Trigonal Au3Bi5Sb from first principles

The starting structure is a calculated one, made by putting other elements into a structure from the Materials Project or the Crystallography Open Database and relaxing it with the learned potential PET-OMat.

Method
Structure relaxed by PBEsol in our DFT code. Also run on that structure: the hybrid HSE06 (our DFT code). Relaxed separately: the machine-learned potential PET-OMat-S.

Computing times, on virtual CPUs of a shared AMD EPYC server
Method | k-points | One run
PBEsol (our DFT code) | 5×5×5 | 37 s on 1 CPU
r2SCAN (VASP) | 5×5×5 | not given
HSE06 (our DFT code) | 5×5×5 | 80 s on 6 CPUs
PET-OMat-S | n/a | under 1 s on 1 CPU
One run is the wall time to compute the 9-atom cell from scratch, at fixed geometry with those k-points, plus any analysis of its bands, orbitals and charges, which differs between methods.

HSE06 tends to make a metal's bands too wide and its moments too large, so a GGA is often nearer to measurement. The density of states is a broadened average over interpolated bands, and can be 20% or more from the value at the Fermi level itself.

Properties
Property | PBEsol | HSE06 | PET-OMat-S
Formation energy (eV/atom) | −0.014 | n/a | 0.006
Volume per atom (Å³) | 26.05 | n/a | 27.19
Bulk modulus (GPa) | 63 | n/a | 59
Density of states at E_F (states/eV per atom) | 0.48 | 0.41 | n/a
Shear modulus (GPa) | 12 | n/a | 12
Debye temperature from elasticity (K) | 113 | n/a | 113
Highest phonon at Γ (cm⁻¹) | 141 | n/a | 141

It has no band gap in PBEsol. It has none in HSE06 either. r2SCAN in our DFT code has no result, as it relaxes the parent to another structure.

Stability
At 0 K, PBEsol finds no imaginary vibration at the zone centre.

Structure
data_Au3Bi5Sb
_symmetry_space_group_name_H-M 'P31m'
_symmetry_Int_Tables_number 157
_cell_length_a 6.773
_cell_length_b 6.773
_cell_length_c 5.902
_cell_angle_alpha 90
_cell_angle_beta 90
_cell_angle_gamma 120
loop_
_atom_site_label
_atom_site_fract_x
_atom_site_fract_y
_atom_site_fract_z
Sb1 0 0 0.3661
Au1 0 0.2598 0.9996
Bi1 0.3333 0.6667 0.2384
Bi2 0 0.6039 0.6963